Relaxed structures: Nb2W2S5Se3

In Nb2W2S5Se3, one Se atom in 6 (site 3 of 3) was replaced by As, Sb or Te. All runs used one cell of 24 atoms, in which the atoms and the lattice relaxed.

Nb2W2S5Se3 (P1), relaxed in r2SCAN+rVV10:
24
Lattice="1.1929 -3.3006 -5.5956 -1.1939 -3.3006 5.5953 -11.7077 1.6482 -5.4024" pbc="T T T"
S -9.363 -1.652 -8.807
W -8.295 -1.652 -6.63
S -9.962 -3.302 -6.012
S -9.961 -0.001 -6.012
S -3.591 -1.651 -5.649
Se -6.853 -3.302 -5.35
Nb -2.326 -3.301 -4.328
W -8.891 -3.302 -3.834
W -8.891 -0.002 -3.834
S -10.556 -1.652 -3.212
S -4.268 -3.301 -2.839
S -4.267 0 -2.839
Se -7.452 -4.952 -2.55
Se -7.451 -1.652 -2.55
S -1.154 -3.301 -2.184
Nb -2.89 -4.951 -1.648
Nb -2.889 -1.651 -1.647
W -9.488 -1.652 -1.035
S -4.784 -1.651 -0.054
Se -8.046 -3.302 0.246
Se -1.631 -4.952 0.628
Se -1.631 -1.651 0.628
Nb -3.52 -3.301 1.267
S -2.347 -3.301 3.412

Nb2W2S5Se3 (P1), relaxed in rVV10:
24
Lattice="1.208 -3.3426 -5.6663 -1.2087 -3.3425 5.6661 -11.7173 1.6699 -5.4415" pbc="T T T"
S -9.383 -1.673 -8.896
W -8.301 -1.672 -6.692
S -9.99 -3.344 -6.066
S -9.99 -0.001 -6.066
S -3.607 -1.671 -5.712
Se -6.826 -3.344 -5.392
Nb -2.32 -3.343 -4.39
W -8.904 -3.344 -3.86
W -8.904 -0.001 -3.86
S -10.591 -1.672 -3.23
S -4.282 -3.343 -2.87
S -4.281 0 -2.87
Se -7.432 -5.015 -2.557
Se -7.432 -1.672 -2.557
S -1.141 -3.343 -2.209
Nb -2.895 -5.014 -1.65
Nb -2.894 -1.672 -1.65
W -9.51 -1.672 -1.026
S -4.816 -1.671 -0.046
Se -8.034 -3.344 0.274
Se -1.602 -5.014 0.647
Se -1.602 -1.672 0.647
Nb -3.528 -3.343 1.276
S -2.349 -3.343 3.457

As substituting for Se (site 3 of 3) in Nb2W2S5Se3 (P1), 1 in 6, relaxed in r2SCAN+rVV10:
24
Lattice="1.1915 -3.3085 -5.6096 -1.1855 -3.3086 5.6109 -11.6459 1.6663 -5.414" pbc="T T T"
S -9.311 -1.646 -8.807
W -8.256 -1.646 -6.638
S -9.903 -3.291 -6.018
S -9.905 -0.002 -6.019
S -3.556 -1.652 -5.659
Se -6.819 -3.302 -5.358
Nb -2.311 -3.332 -4.344
W -8.856 -3.285 -3.829
W -8.86 -0.005 -3.83
S -10.515 -1.647 -3.211
S -4.242 -3.292 -2.843
S -4.243 -0.013 -2.842
Se -7.414 -4.953 -2.556
As -7.382 -1.644 -2.544
S -1.127 -3.302 -2.198
Nb -2.866 -4.958 -1.672
Nb -2.859 -1.653 -1.644
W -9.449 -1.645 -1.047
S -4.766 -1.652 -0.069
Se -8.009 -3.295 0.253
Se -1.621 -4.959 0.619
Se -1.592 -1.65 0.627
Nb -3.5 -3.279 1.265
S -2.318 -3.306 3.412

As substituting for Se (site 3 of 3) in Nb2W2S5Se3 (P1), 1 in 6, relaxed in rVV10:
24
Lattice="1.2058 -3.3486 -5.6752 -1.1981 -3.3483 5.6767 -11.663 1.6894 -5.4531" pbc="T T T"
S -9.338 -1.664 -8.896
W -8.27 -1.663 -6.698
S -9.939 -3.331 -6.071
S -9.942 0.003 -6.072
S -3.586 -1.672 -5.721
Se -6.797 -3.338 -5.4
Nb -2.306 -3.357 -4.405
W -8.872 -3.318 -3.855
W -8.877 -0.007 -3.855
S -10.558 -1.664 -3.232
S -4.257 -3.337 -2.874
S -4.261 -0.008 -2.874
Se -7.399 -5.01 -2.565
As -7.351 -1.661 -2.549
S -1.117 -3.345 -2.222
Nb -2.877 -5.019 -1.663
Nb -2.866 -1.672 -1.65
W -9.472 -1.662 -1.046
S -4.796 -1.672 -0.058
Se -8 -3.332 0.276
Se -1.584 -5.018 0.641
Se -1.571 -1.669 0.646
Nb -3.51 -3.333 1.27
S -2.321 -3.342 3.454

Sb substituting for Se (site 3 of 3) in Nb2W2S5Se3 (P1), 1 in 6, relaxed in r2SCAN+rVV10:
24
Lattice="1.2105 -3.316 -5.6168 -1.2057 -3.314 5.6167 -11.7263 1.6661 -5.395" pbc="T T T"
S -9.404 -1.652 -8.812
W -8.359 -1.651 -6.63
S -10.009 -3.302 -6.013
S -10.011 0.001 -6.012
S -3.568 -1.659 -5.681
Se -6.923 -3.307 -5.345
Nb -2.299 -3.286 -4.345
W -8.967 -3.302 -3.826
W -8.969 0.003 -3.826
S -10.591 -1.65 -3.196
S -4.234 -3.314 -2.847
S -4.232 -0.002 -2.844
Se -7.529 -4.964 -2.538
Sb -7.207 -1.648 -2.461
S -1.122 -3.324 -2.195
Nb -2.844 -1.661 -1.674
Nb -2.874 -4.968 -1.639
W -9.573 -1.649 -1.02
S -4.735 -1.656 -0.057
Se -8.132 -3.306 0.271
Se -1.601 -4.97 0.629
Se -1.628 -1.655 0.632
Nb -3.51 -3.342 1.266
S -2.336 -3.302 3.421

Sb substituting for Se (site 3 of 3) in Nb2W2S5Se3 (P1), 1 in 6, relaxed in rVV10:
24
Lattice="1.2279 -3.3559 -5.6814 -1.2239 -3.3548 5.6815 -11.7788 1.6852 -5.4314" pbc="T T T"
S -9.458 -1.673 -8.897
W -8.4 -1.672 -6.687
S -10.074 -3.347 -6.061
S -10.076 0.003 -6.061
S -3.593 -1.679 -5.741
Se -6.932 -3.347 -5.382
Nb -2.302 -3.33 -4.405
W -9.015 -3.337 -3.844
W -9.017 -0.004 -3.844
S -10.673 -1.671 -3.216
S -4.258 -3.354 -2.879
S -4.258 -0.002 -2.877
Se -7.545 -5.025 -2.54
Sb -7.194 -1.67 -2.458
S -1.119 -3.364 -2.218
Nb -2.856 -1.68 -1.675
Nb -2.889 -5.03 -1.647
W -9.629 -1.67 -1.019
S -4.776 -1.677 -0.054
Se -8.158 -3.348 0.299
Se -1.586 -5.031 0.648
Se -1.61 -1.676 0.649
Nb -3.531 -3.379 1.274
S -2.348 -3.344 3.462

Te substituting for Se (site 3 of 3) in Nb2W2S5Se3 (P1), 1 in 6, relaxed in r2SCAN+rVV10:
24
Lattice="1.209 -3.3171 -5.6188 -1.2092 -3.317 5.6187 -11.7733 1.6582 -5.4056" pbc="T T T"
S -9.441 -1.66 -8.826
W -8.377 -1.658 -6.646
S -10.046 -3.31 -6.03
S -10.047 -0.008 -6.029
S -3.592 -1.659 -5.68
Se -6.944 -3.318 -5.358
Nb -2.31 -3.275 -4.346
W -8.984 -3.336 -3.849
W -8.984 0.018 -3.849
S -10.612 -1.658 -3.207
S -4.249 -3.33 -2.849
S -4.249 0.013 -2.849
Se -7.549 -4.976 -2.55
Te -7.329 -1.659 -2.498
S -1.153 -3.325 -2.19
Nb -2.877 -1.659 -1.672
Nb -2.887 -4.976 -1.625
W -9.597 -1.659 -1.006
S -4.757 -1.658 -0.039
Se -8.152 -3.316 0.26
Se -1.611 -4.975 0.638
Se -1.655 -1.659 0.632
Nb -3.52 -3.359 1.272
S -2.362 -3.309 3.429

Te substituting for Se (site 3 of 3) in Nb2W2S5Se3 (P1), 1 in 6, relaxed in rVV10:
24
Lattice="1.2247 -3.3595 -5.6893 -1.224 -3.3594 5.6894 -11.7994 1.6811 -5.4471" pbc="T T T"
S -9.474 -1.68 -8.918
W -8.397 -1.679 -6.71
S -10.087 -3.352 -6.087
S -10.088 -0.007 -6.086
S -3.605 -1.679 -5.741
Se -6.93 -3.359 -5.404
Nb -2.308 -3.327 -4.404
W -9.011 -3.377 -3.878
W -9.011 0.019 -3.879
S -10.66 -1.679 -3.229
S -4.268 -3.369 -2.88
S -4.268 0.011 -2.88
Se -7.543 -5.038 -2.559
Te -7.32 -1.679 -2.507
S -1.14 -3.364 -2.214
Nb -2.885 -1.679 -1.673
Nb -2.894 -5.039 -1.638
W -9.633 -1.679 -1.001
S -4.791 -1.679 -0.034
Se -8.154 -3.358 0.286
Se -1.594 -5.038 0.656
Se -1.627 -1.679 0.651
Nb -3.534 -3.39 1.286
S -2.364 -3.353 3.475
